Computed properties of KRb4CuO2Se (P4/mmm)

KRb4CuO2Se was modelled from KNa4CuO2Se (P4/mmm) by replacing Na by Rb.

Method
VASP relaxed the cell in HSE06, with PBE PAW potentials (O, K_sv, Cu, Se, Rb_sv), a 520 eV cutoff, Gaussian smearing of 0.02 eV, 25% exact exchange screened at 0.2 1/Å, and energies, forces and stresses corrected to twice the k-points along each axis by r2SCAN's change. That geometry also served for local-orbital PBEsol+U (SIESTA; U = 5.5 eV on Cu 3d). A copy was also relaxed with r2SCAN (VASP).

Computing times, on virtual CPUs of a shared Intel Xeon server
Method | k-points | One run
HSE06 (VASP) | 3×3×2 | not given
r2SCAN (VASP) | 5×5×3 | not given
PBEsol+U (SIESTA) | 5×5×3 | 2.1 min on 4 CPUs
SCAN (VASP) | 5×5×3 | not given
RS-DDH (VASP) | 3×3×2 | not given
G0W0@r2SCAN (VASP) | 2×2×2 | not given
evGW0@r2SCAN (VASP) | 2×2×2 | not given
One run is the wall time to compute the 9-atom cell from scratch, at fixed geometry with those k-points, plus any analysis of its bands, orbitals and charges, which differs between methods. One run of RS-DDH (VASP) leaves out the run for its permittivity. Semilocal runs correct the energies, forces and stresses of HSE06 (VASP) for a coarse k-mesh, and a single run's time leaves them out.

The HSE06 k-mesh is coarse, which can put its gap about 0.05 eV off.

Properties
Band gap (eV): HSE06 gives 2.24, r2SCAN gives 1.18, PBEsol+U gives 1.12
Formation energy (eV/atom): HSE06 gives −1.085, r2SCAN gives −1.210
Volume per atom (Å³): HSE06 gives 30.99, r2SCAN gives 30.61
Harmonic-mean electron mass (m_e): r2SCAN gives 0.587, PBEsol+U gives 0.449

In HSE06 the gap is nearly direct; the valence edge is mainly O p and Cu d. The self-consistent evGW0@r2SCAN in the program VASP gives a band gap of 2.53 eV. The hybrid RS-DDH in the program VASP disagrees on the band gap, giving 3.27 eV.

Stability
At 0 K, PBEsol in the program VASP finds a vibration that is very soft or unstable, though PBEsol in the program Quantum ESPRESSO finds no imaginary vibration at the zone centre.

Structure
The crystal is tetragonal (P4/mmm). Its primitive cell in extended XYZ format, in Å:
9
Lattice="5.61 0 0 0 5.61 0 0 0 8.8623" pbc="T T T"
O 0 0 2.63
O 0 0 6.232
Rb 0 2.805 2.267
Rb 0 2.805 6.596
Rb 2.805 0 2.267
Rb 2.805 0 6.596
K 0 0 0
Cu 0 0 4.431
Se 2.805 2.805 0